Relaxed structures: SrLaAlO4

In SrLaAlO4, every Al atom was replaced by Sc, Ga or In. Each began in the structure of SrLaAlO4, and the atoms and the lattice relaxed within its symmetry.

SrLaAlO4 (I4mm), relaxed in TPSS (VASP):
{"group": "I4mm", "cell": {"a": 3.776, "c": 12.53}, "sites": [["Al", "2a", 0, 0, 0.9948], ["La", "2a", 0, 0, 0.6416], ["O", "2a", 0, 0, 0.1605], ["O", "2a", 0, 0, 0.8368], ["O", "4b", 0, 0.5, 0.0042], ["Sr", "2a", 0, 0, 0.3578]]}

SrLaAlO4 (I4mm), relaxed in WC (SIESTA):
{"group": "I4mm", "cell": {"a": 3.764, "c": 12.461}, "sites": [["Al", "2a", 0, 0, 0.9951], ["La", "2a", 0, 0, 0.6421], ["O", "2a", 0, 0, 0.1609], ["O", "2a", 0, 0, 0.836], ["O", "4b", 0, 0.5, 0.0041], ["Sr", "2a", 0, 0, 0.3576]]}

SrLaScO4 (I4mm), unstable to distortion according to a learned potential, relaxed in r2SCAN (our DFT code):
{"group": "I4mm", "cell": {"a": 4.031, "c": 12.574}, "sites": [["La", "2a", 0, 0, 0.6412], ["O", "2a", 0, 0, 0.1688], ["O", "2a", 0, 0, 0.8246], ["O", "4b", 0, 0.5, 0.0068], ["Sc", "2a", 0, 0, 0.9956], ["Sr", "2a", 0, 0, 0.3561]]}

SrLaScO4 (I4mm), unstable to distortion according to a learned potential, relaxed in TPSS (VASP):
{"group": "I4mm", "cell": {"a": 4.05, "c": 12.597}, "sites": [["La", "2a", 0, 0, 0.6405], ["O", "2a", 0, 0, 0.1687], ["O", "2a", 0, 0, 0.8242], ["O", "4b", 0, 0.5, 0.0076], ["Sc", "2a", 0, 0, 0.9955], ["Sr", "2a", 0, 0, 0.3558]]}

SrLaScO4 (I4mm), unstable to distortion according to a learned potential, relaxed in WC (SIESTA):
{"group": "I4mm", "cell": {"a": 4.002, "c": 12.57}, "sites": [["La", "2a", 0, 0, 0.6407], ["O", "2a", 0, 0, 0.1684], ["O", "2a", 0, 0, 0.8255], ["O", "4b", 0, 0.5, 0.0076], ["Sc", "2a", 0, 0, 0.9947], ["Sr", "2a", 0, 0, 0.3555]]}

SrLaGaO4 (I4mm), relaxed in r2SCAN (our DFT code):
{"group": "I4mm", "cell": {"a": 3.849, "c": 12.573}, "sites": [["Ga", "2a", 0, 0, 0.9934], ["La", "2a", 0, 0, 0.6417], ["O", "2a", 0, 0, 0.1649], ["O", "2a", 0, 0, 0.8319], ["O", "4b", 0, 0.5, 0.005], ["Sr", "2a", 0, 0, 0.3581]]}

SrLaGaO4 (I4mm), relaxed in TPSS (VASP):
{"group": "I4mm", "cell": {"a": 3.864, "c": 12.609}, "sites": [["Ga", "2a", 0, 0, 0.9934], ["La", "2a", 0, 0, 0.6414], ["O", "2a", 0, 0, 0.165], ["O", "2a", 0, 0, 0.831], ["O", "4b", 0, 0.5, 0.0055], ["Sr", "2a", 0, 0, 0.358]]}

SrLaInO4 (I4mm), unstable to distortion according to a learned potential, relaxed in r2SCAN (our DFT code):
{"group": "I4mm", "cell": {"a": 4.119, "c": 12.61}, "sites": [["In", "2a", 0, 0, 0.9954], ["La", "2a", 0, 0, 0.6418], ["O", "2a", 0, 0, 0.1722], ["O", "2a", 0, 0, 0.82], ["O", "4b", 0, 0.5, 0.0068], ["Sr", "2a", 0, 0, 0.357]]}

SrLaInO4 (I4mm), unstable to distortion according to a learned potential, relaxed in TPSS (VASP):
{"group": "I4mm", "cell": {"a": 4.148, "c": 12.635}, "sites": [["In", "2a", 0, 0, 0.995], ["La", "2a", 0, 0, 0.6407], ["O", "2a", 0, 0, 0.1722], ["O", "2a", 0, 0, 0.8193], ["O", "4b", 0, 0.5, 0.008], ["Sr", "2a", 0, 0, 0.3566]]}

SrLaInO4 (I4mm), unstable to distortion according to a learned potential, relaxed in WC (SIESTA):
{"group": "I4mm", "cell": {"a": 4.12, "c": 12.617}, "sites": [["In", "2a", 0, 0, 0.9941], ["La", "2a", 0, 0, 0.6406], ["O", "2a", 0, 0, 0.1723], ["O", "2a", 0, 0, 0.8195], ["O", "4b", 0, 0.5, 0.0086], ["Sr", "2a", 0, 0, 0.3563]]}

SrLaGaO4 (I4mm), held on the lattice of SrLaAlO4, relaxed in r2SCAN (our DFT code):
{"group": "I4mm", "cell": {"a": 3.766, "c": 12.513}, "sites": [["Ga", "2a", 0, 0, 0.9918], ["La", "2a", 0, 0, 0.6426], ["O", "2a", 0, 0, 0.1664], ["O", "2a", 0, 0, 0.8317], ["O", "4b", 0, 0.5, 0.0048], ["Sr", "2a", 0, 0, 0.3579]]}

SrLaGaO4 (I4mm), held on the lattice of SrLaAlO4, relaxed in TPSS (VASP):
{"group": "I4mm", "cell": {"a": 3.776, "c": 12.53}, "sites": [["Ga", "2a", 0, 0, 0.9919], ["La", "2a", 0, 0, 0.6423], ["O", "2a", 0, 0, 0.1664], ["O", "2a", 0, 0, 0.8309], ["O", "4b", 0, 0.5, 0.0053], ["Sr", "2a", 0, 0, 0.3579]]}

SrLaGaO4 (I4mm), held on the lattice of SrLaAlO4, relaxed in WC (SIESTA):
{"group": "I4mm", "cell": {"a": 3.764, "c": 12.461}, "sites": [["Ga", "2a", 0, 0, 0.9917], ["La", "2a", 0, 0, 0.6424], ["O", "2a", 0, 0, 0.1667], ["O", "2a", 0, 0, 0.8307], ["O", "4b", 0, 0.5, 0.0055], ["Sr", "2a", 0, 0, 0.3575]]}
